Relaxed structures: Zn6SeTe5

In Zn6SeTe5, every Zn atom was replaced by Mg or Cd. Each began in the structure of Zn6SeTe5, and the atoms and the lattice relaxed within its symmetry.

Zn6SeTe5 (R3), relaxed in PBEsol (our DFT code):
{"group": "R3", "cell": {"a": 7.322, "c": 20.877}, "sites": [["Se", "3a", 0, 0, 0.8755], ["Te", "3a", 0, 0, 0.2102], ["Te", "3a", 0, 0, 0.5392], ["Te", "9b", 0.0043, 0.6709, 0.7088], ["Zn", "3a", 0, 0, 0.3358], ["Zn", "3a", 0, 0, 0.6638], ["Zn", "3a", 0, 0, 0.9944], ["Zn", "9b", 0.0037, 0.6848, 0.8349]]}

Zn6SeTe5 (R3), relaxed in vdW-DF3-opt2 (Quantum ESPRESSO):
{"group": "R3", "cell": {"a": 7.351, "c": 21.0}, "sites": [["Se", "3a", 0, 0, 0.1244], ["Te", "3a", 0, 0, 0.4606], ["Te", "3a", 0, 0, 0.7897], ["Te", "9b", 0, 0.6624, 0.6245], ["Zn", "3a", 0, 0, 0.0056], ["Zn", "3a", 0, 0, 0.3362], ["Zn", "3a", 0, 0, 0.6644], ["Zn", "9b", 0.0182, 0.6703, 0.8319]]}

Zn6SeTe5 (R3), relaxed in LDA (CP2K):
{"group": "R3", "cell": {"a": 7.269, "c": 20.74}, "sites": [["Se", "3a", 0, 0, 0.1244], ["Te", "3a", 0, 0, 0.4608], ["Te", "3a", 0, 0, 0.7897], ["Te", "9b", 0.0001, 0.6624, 0.6245], ["Zn", "3a", 0, 0, 0.0057], ["Zn", "3a", 0, 0, 0.3363], ["Zn", "3a", 0, 0, 0.6642], ["Zn", "9b", 0.0185, 0.6704, 0.8318]]}

Mg6SeTe5 (R3), relaxed in PBEsol (our DFT code):
{"group": "R3", "cell": {"a": 7.797, "c": 21.906}, "sites": [["Mg", "3a", 0, 0, 0.3371], ["Mg", "3a", 0, 0, 0.6635], ["Mg", "3a", 0, 0, 0.9938], ["Mg", "9b", 0.0045, 0.6872, 0.836], ["Se", "3a", 0, 0, 0.8749], ["Te", "3a", 0, 0, 0.2099], ["Te", "3a", 0, 0, 0.5371], ["Te", "9b", 0.0062, 0.6718, 0.7085]]}

Mg6SeTe5 (R3), relaxed in vdW-DF3-opt2 (Quantum ESPRESSO):
{"group": "R3", "cell": {"a": 7.791, "c": 21.999}, "sites": [["Mg", "3a", 0, 0, 0.3366], ["Mg", "3a", 0, 0, 0.6638], ["Mg", "3a", 0, 0, 0.9936], ["Mg", "9b", 0.0041, 0.6871, 0.8357], ["Se", "3a", 0, 0, 0.8751], ["Te", "3a", 0, 0, 0.2098], ["Te", "3a", 0, 0, 0.5379], ["Te", "9b", 0.0059, 0.6714, 0.7087]]}

Mg6SeTe5 (R3), relaxed in LDA (CP2K):
{"group": "R3", "cell": {"a": 7.76, "c": 21.921}, "sites": [["Mg", "3a", 0, 0, 0.0056], ["Mg", "3a", 0, 0, 0.3375], ["Mg", "3a", 0, 0, 0.663], ["Mg", "9b", 0.0219, 0.6711, 0.831], ["Se", "3a", 0, 0, 0.1242], ["Te", "3a", 0, 0, 0.463], ["Te", "3a", 0, 0, 0.7898], ["Te", "9b", 0.0057, 0.6723, 0.958]]}

Cd6SeTe5 (R3), relaxed in vdW-DF3-opt2 (Quantum ESPRESSO):
{"group": "R3", "cell": {"a": 7.9, "c": 22.492}, "sites": [["Cd", "3a", 0, 0, 0.0052], ["Cd", "3a", 0, 0, 0.337], ["Cd", "3a", 0, 0, 0.6635], ["Cd", "9b", 0.0176, 0.6713, 0.8318], ["Se", "3a", 0, 0, 0.1244], ["Te", "3a", 0, 0, 0.4617], ["Te", "3a", 0, 0, 0.7895], ["Te", "9b", 0.0001, 0.6619, 0.6244]]}

Cd6SeTe5 (R3), relaxed in LDA (CP2K):
{"group": "R3", "cell": {"a": 7.801, "c": 22.189}, "sites": [["Cd", "3a", 0, 0, 0.0052], ["Cd", "3a", 0, 0, 0.3369], ["Cd", "3a", 0, 0, 0.6636], ["Cd", "9b", 0.0175, 0.6711, 0.8317], ["Se", "3a", 0, 0, 0.1245], ["Te", "3a", 0, 0, 0.4617], ["Te", "3a", 0, 0, 0.7896], ["Te", "9b", 0.0002, 0.662, 0.6245]]}
